Computed properties of LiAgNi2O4 (P2/m)

The starting structure is that of LiNiO2 (R-3m), with 1/2 of the Li replaced by Ag in one ordered arrangement.

How was it computed?
PBE: plane-wave DFT (VASP), gave the structure
PET-OMat-S: machine-learned potential, relaxed for itself
SCAN: meta-GGA DFT (VASP), at the PBE geometry

Computing times, on virtual CPUs of a shared server
Method | k-points | One run
PBE (VASP) | 8×13×8 | 5 min on 8 CPUs
SCAN (VASP) | 8×13×8 | 12 min on 16 CPUs
PET-OMat-S | n/a | under 1 s on 1 CPU
One run is the wall time to compute the 8-atom cell from scratch, at fixed geometry with those k-points, plus any analysis of its bands, orbitals and charges, which differs between methods.

A machine-learned potential finds that this structure, once disturbed, distorts and gains at least 38 meV per atom. The density of states is a broadened average over interpolated bands, and can be 20% or more from the value at the Fermi level itself. PBE often misses the gap of magnetic compounds like this one. The spins were started parallel, and another order may lie lower.

Where are the atoms?
The crystal is monoclinic, P2/m (No. 10), with a = 5.250 Å, b = 2.936 Å, c = 5.353 Å, β = 104.5°. Its sites are Li 1e (1/2, 1/2, 0); O 2m (0.227, 0, 0.690), 2n (0.313, 1/2, 0.296); Ni 1g (1/2, 0, 1/2), 1f (0, 1/2, 1/2); Ag 1a (0, 0, 0).

What does the calculation predict?
Formation energy (eV/atom): PBE gives −0.847
Spin moment per atom (μB): PBE gives 0.18, SCAN gives 0.25
Volume per atom (Å³): PBE gives 9.99, PET-OMat-S gives 9.90
Density of states at E_F (states/eV per atom): PBE gives 0.37, SCAN gives 0.29

It has no band gap in PBE, and the states at the Fermi level are mainly Ni d and O p.

What is known of its stability?
At 0 K, PET-OMat-S finds it unstable against strain.